Relaxed structures: TiTa2VC3

In TiTa2VC3, one C atom in 12 (next to 3 Ta and 3 V) was replaced by B, N or Si. All runs used one cell of 28 atoms, in which the atoms and the lattice relaxed.

TiTa2VC3 (R3m), relaxed in r2SCAN+rVV10:
{"group": "R3m", "cell": {"a": 3.063, "c": 29.638}, "sites": [["C", "3a", 0, 0, 0.085], ["C", "3a", 0, 0, 0.5082], ["C", "3a", 0, 0, 0.9926], ["Ta", "3a", 0, 0, 0.3726], ["Ta", "3a", 0, 0, 0.7961], ["Ti", "3a", 0, 0, 0.6223], ["V", "3a", 0, 0, 0.2083]]}

TiTa2VC3 (R3m), relaxed in HSE06:
{"group": "R3m", "cell": {"a": 3.052, "c": 29.673}, "sites": [["C", "3a", 0, 0, 0.0076], ["C", "3a", 0, 0, 0.4914], ["C", "3a", 0, 0, 0.9151], ["Ta", "3a", 0, 0, 0.2039], ["Ta", "3a", 0, 0, 0.6275], ["Ti", "3a", 0, 0, 0.3776], ["V", "3a", 0, 0, 0.7918]]}

B substituting for C (next to 3 Ta and 3 V) in TiTa2VC3 (R3m), 1 in 12, relaxed in r2SCAN:
{"group": "R3m", "cell": {"a": 6.173, "c": 29.571}, "sites": [["B", "3a", 0, 0, 0.988], ["C", "3a", 0, 0, 0.4149], ["C", "3a", 0, 0, 0.5072], ["C", "9b", 0.0006, 0.5003, 0.4154], ["C", "9b", 0.0008, 0.5004, 0.5075], ["C", "9b", 0.0012, 0.5006, 0.9925], ["Ta", "3a", 0, 0, 0.1268], ["Ta", "3a", 0, 0, 0.705], ["Ta", "9b", 0.0001, 0.5001, 0.7044], ["Ta", "9b", 0.1672, 0.3343, 0.4607], ["Ti", "3a", 0, 0, 0.8786], ["Ti", "9b", 0.0002, 0.5001, 0.8772], ["V", "3a", 0, 0, 0.2921], ["V", "9b", 0.0175, 0.5088, 0.2914]]}

B substituting for C (next to 3 Ta and 3 V) in TiTa2VC3 (R3m), 1 in 12, relaxed in PBEsol:
{"group": "R3m", "cell": {"a": 6.141, "c": 29.339}, "sites": [["B", "3a", 0, 0, 0.5118], ["C", "3a", 0, 0, 0.0848], ["C", "3a", 0, 0, 0.9927], ["C", "9b", 0.1669, 0.3338, 0.4179], ["C", "9b", 0.167, 0.3341, 0.3257], ["C", "9b", 0.1671, 0.3341, 0.8411], ["Ta", "3a", 0, 0, 0.3729], ["Ta", "3a", 0, 0, 0.7955], ["Ta", "9b", 0.0004, 0.5002, 0.7956], ["Ta", "9b", 0.0009, 0.5005, 0.3726], ["Ti", "3a", 0, 0, 0.6214], ["Ti", "9b", 0.1668, 0.3335, 0.9559], ["V", "3a", 0, 0, 0.208], ["V", "9b", 0.1747, 0.3494, 0.5423]]}

B substituting for C (next to 3 Ta and 3 V) in TiTa2VC3 (R3m), 1 in 12, relaxed in HSE06:
{"group": "R3m", "cell": {"a": 6.14, "c": 29.567}, "sites": [["B", "3a", 0, 0, 0.014], ["C", "3a", 0, 0, 0.4928], ["C", "3a", 0, 0, 0.5853], ["C", "9b", 0.167, 0.3339, 0.8256], ["C", "9b", 0.1672, 0.3345, 0.9178], ["C", "9b", 0.1683, 0.3365, 0.3406], ["Ta", "3a", 0, 0, 0.2942], ["Ta", "3a", 0, 0, 0.8734], ["Ta", "9b", 0.001, 0.5005, 0.296], ["Ta", "9b", 0.0016, 0.5008, 0.8722], ["Ti", "3a", 0, 0, 0.1211], ["Ti", "9b", 0.1669, 0.3339, 0.4563], ["V", "3a", 0, 0, 0.7081], ["V", "9b", 0.1799, 0.3598, 0.0419]]}

N substituting for C (next to 3 Ta and 3 V) in TiTa2VC3 (R3m), 1 in 12, relaxed in r2SCAN:
{"group": "R3m", "cell": {"a": 6.128, "c": 29.724}, "sites": [["C", "3a", 0, 0, 0.4149], ["C", "3a", 0, 0, 0.5074], ["C", "9b", 0.0001, 0.5, 0.9917], ["C", "9b", 0.1667, 0.3335, 0.8406], ["C", "9b", 0.167, 0.3339, 0.748], ["N", "3a", 0, 0, 0.9942], ["Ta", "3a", 0, 0, 0.1274], ["Ta", "3a", 0, 0, 0.7035], ["Ta", "9b", 0.0001, 0.5, 0.1276], ["Ta", "9b", 0.1686, 0.3371, 0.0371], ["Ti", "3a", 0, 0, 0.8774], ["Ti", "9b", 0.1667, 0.3335, 0.2109], ["V", "3a", 0, 0, 0.2918], ["V", "9b", 0.1705, 0.3409, 0.6253]]}

N substituting for C (next to 3 Ta and 3 V) in TiTa2VC3 (R3m), 1 in 12, relaxed in PBEsol:
{"group": "R3m", "cell": {"a": 6.096, "c": 29.504}, "sites": [["C", "3a", 0, 0, 0.4925], ["C", "3a", 0, 0, 0.585], ["C", "9b", 0.0001, 0.5001, 0.4926], ["C", "9b", 0.0005, 0.5003, 0.5851], ["C", "9b", 0.1667, 0.3335, 0.3419], ["N", "3a", 0, 0, 0.0066], ["Ta", "3a", 0, 0, 0.2965], ["Ta", "3a", 0, 0, 0.8724], ["Ta", "9b", 0.0029, 0.5015, 0.2964], ["Ta", "9b", 0.1668, 0.3336, 0.2056], ["Ti", "3a", 0, 0, 0.1224], ["Ti", "9b", 0.0002, 0.5001, 0.1222], ["V", "3a", 0, 0, 0.7086], ["V", "9b", 0.0069, 0.5035, 0.7081]]}

N substituting for C (next to 3 Ta and 3 V) in TiTa2VC3 (R3m), 1 in 12, relaxed in HSE06:
{"group": "R3m", "cell": {"a": 6.097, "c": 29.634}, "sites": [["C", "3a", 0, 0, 0.0849], ["C", "3a", 0, 0, 0.9922], ["C", "9b", 0.0002, 0.5001, 0.9924], ["C", "9b", 0.0004, 0.5002, 0.509], ["C", "9b", 0.0007, 0.5004, 0.0853], ["N", "3a", 0, 0, 0.5059], ["Ta", "3a", 0, 0, 0.3725], ["Ta", "3a", 0, 0, 0.7969], ["Ta", "9b", 0.0041, 0.5021, 0.7962], ["Ta", "9b", 0.1668, 0.3336, 0.7057], ["Ti", "3a", 0, 0, 0.6226], ["Ti", "9b", 0.1667, 0.3334, 0.9556], ["V", "3a", 0, 0, 0.2082], ["V", "9b", 0.0103, 0.5051, 0.208]]}

Si substituting for C (next to 3 Ta and 3 V) in TiTa2VC3 (R3m), 1 in 12, relaxed in r2SCAN:
{"group": "R3m", "cell": {"a": 6.257, "c": 29.611}, "sites": [["C", "3a", 0, 0, 0.085], ["C", "3a", 0, 0, 0.9938], ["C", "9b", 0.0002, 0.5001, 0.0838], ["C", "9b", 0.168, 0.3361, 0.3255], ["C", "9b", 0.1692, 0.3383, 0.8379], ["Si", "3a", 0, 0, 0.5249], ["Ta", "3a", 0, 0, 0.3736], ["Ta", "3a", 0, 0, 0.7914], ["Ta", "9b", 0.002, 0.501, 0.3719], ["Ta", "9b", 0.0026, 0.5013, 0.7949], ["Ti", "3a", 0, 0, 0.6212], ["Ti", "9b", 0.0004, 0.5002, 0.6241], ["V", "3a", 0, 0, 0.2062], ["V", "9b", 0.2024, 0.4048, 0.5432]]}

Si substituting for C (next to 3 Ta and 3 V) in TiTa2VC3 (R3m), 1 in 12, relaxed in PBEsol:
{"group": "R3m", "cell": {"a": 6.228, "c": 29.339}, "sites": [["C", "3a", 0, 0, 0.4154], ["C", "3a", 0, 0, 0.5064], ["C", "9b", 0.0025, 0.5013, 0.5079], ["C", "9b", 0.0042, 0.5021, 0.9951], ["C", "9b", 0.167, 0.334, 0.7496], ["Si", "3a", 0, 0, 0.9748], ["Ta", "3a", 0, 0, 0.1268], ["Ta", "3a", 0, 0, 0.7082], ["Ta", "9b", 0.1676, 0.3353, 0.4614], ["Ta", "9b", 0.1681, 0.3362, 0.0387], ["Ti", "3a", 0, 0, 0.8788], ["Ti", "9b", 0.1668, 0.3335, 0.2094], ["V", "3a", 0, 0, 0.2938], ["V", "9b", 0.0711, 0.5356, 0.2898]]}

Si substituting for C (next to 3 Ta and 3 V) in TiTa2VC3 (R3m), 1 in 12, relaxed in r2SCAN+rVV10:
{"group": "R3m", "cell": {"a": 6.244, "c": 29.548}, "sites": [["C", "3a", 0, 0, 0.415], ["C", "3a", 0, 0, 0.5063], ["C", "9b", 0.0027, 0.5014, 0.5079], ["C", "9b", 0.005, 0.5025, 0.9954], ["C", "9b", 0.1668, 0.3335, 0.7495], ["Si", "3a", 0, 0, 0.9751], ["Ta", "3a", 0, 0, 0.1265], ["Ta", "3a", 0, 0, 0.7085], ["Ta", "9b", 0.1677, 0.3355, 0.4615], ["Ta", "9b", 0.1679, 0.3358, 0.0384], ["Ti", "3a", 0, 0, 0.879], ["Ti", "9b", 0.1668, 0.3336, 0.2094], ["V", "3a", 0, 0, 0.2935], ["V", "9b", 0.0713, 0.5356, 0.29]]}

Si substituting for C (next to 3 Ta and 3 V) in TiTa2VC3 (R3m), 1 in 12, relaxed in HSE06:
{"group": "R3m", "cell": {"a": 6.227, "c": 29.553}, "sites": [["C", "3a", 0, 0, 0.4937], ["C", "3a", 0, 0, 0.5851], ["C", "9b", 0.1668, 0.3336, 0.917], ["C", "9b", 0.1678, 0.3357, 0.8253], ["C", "9b", 0.1692, 0.3383, 0.3382], ["Si", "3a", 0, 0, 0.0251], ["Ta", "3a", 0, 0, 0.2915], ["Ta", "3a", 0, 0, 0.8735], ["Ta", "9b", 0.0023, 0.5011, 0.8718], ["Ta", "9b", 0.0034, 0.5017, 0.2949], ["Ti", "3a", 0, 0, 0.1216], ["Ti", "9b", 0.0006, 0.5003, 0.1241], ["V", "3a", 0, 0, 0.706], ["V", "9b", 0.2027, 0.4055, 0.0432]]}
